Relaxed structures: YScInN3

One point defect at a time was put into YScInN3: Sc vacancy; Y vacancy (site 2 of 2). The perfect cell has 24 atoms. Its lattice was held, and the atoms relaxed.

A neutral Sc vacancy in YScInN3 (Cmmm), 24-atom cell, spin-polarized, relaxed in PBE (VASP):
23
Lattice="-4.7714 0 4.7474 4.7714 0 4.7474 0 7.006 -2.3737" pbc="T T T"
N -0.001 2.353 -0.004
In -0.015 4.695 0.005
N 0.011 6.947 0.003
Sc -2.386 6.9 0.117
N 2.386 6.963 2.333
N -2.386 2.029 2.371
N 2.386 2.253 2.361
Y -0.029 2.359 2.367
N 0.186 4.688 2.375
Sc 2.386 4.758 2.379
In -4.726 6.915 2.379
In -0.046 6.915 2.379
N 2.386 4.728 4.543
Y -2.386 2.431 4.699
N 0.001 2.353 4.743
Sc -2.386 6.941 4.665
N -2.386 0.071 4.779
Y 2.386 2.324 4.774
In 0.015 4.695 4.752
N -0.011 6.947 4.75
N -2.386 4.775 4.95
Y 0.029 2.359 7.115
N -0.186 4.688 7.123

A neutral Y vacancy (site 2 of 2) in YScInN3 (Cmmm), 24-atom cell, spin-polarized, relaxed in PBE (VASP):
{"group": "C2/m", "cell": {"a": 9.495, "b": 9.543, "c": 7.397, "beta": 108.72}, "sites": [["In", "8j", 0.0835, 0.2547, 0.3314], ["N", "4g", 0, 0.2394, 0], ["N", "4i", 0.0838, 0, 0.3461], ["N", "4i", 0.0924, 0.5, 0.365], ["N", "4i", 0.2399, 0, 0.0031], ["N", "8j", 0.1653, 0.249, 0.6624], ["Sc", "4i", 0.1541, 0.5, 0.6716], ["Sc", "4i", 0.1729, 0, 0.6546], ["Y", "2a", 0, 0, 0], ["Y", "4e", 0.25, 0.25, 0]]}
